Relaxed structures: La2TiBiO6

Hydrostatic pressure was applied to La2TiBiO6. The atoms and the lattice relaxed at each pressure.

La2TiBiO6 (R3), at 2 GPa, spin-polarized, relaxed in PBEsol:
{"group": "R3", "cell": {"a": 5.932, "c": 14.787}, "sites": [["Bi", "3a", 0, 0, 0.023], ["La", "3a", 0, 0, 0.2632], ["La", "3a", 0, 0, 0.7831], ["O", "9b", 0.0038, 0.2668, 0.3884], ["O", "9b", 0.028, 0.732, 0.5419], ["Ti", "3a", 0, 0, 0.486]]}

La2TiBiO6 (R3), at 4 GPa, spin-polarized, relaxed in PBEsol:
{"group": "R3", "cell": {"a": 5.934, "c": 14.213}, "sites": [["Bi", "3a", 0, 0, 0.9846], ["La", "3a", 0, 0, 0.2254], ["La", "3a", 0, 0, 0.7409], ["O", "9b", 0.0028, 0.2643, 0.611], ["O", "9b", 0.0713, 0.7055, 0.1195], ["Ti", "3a", 0, 0, 0.5116]]}
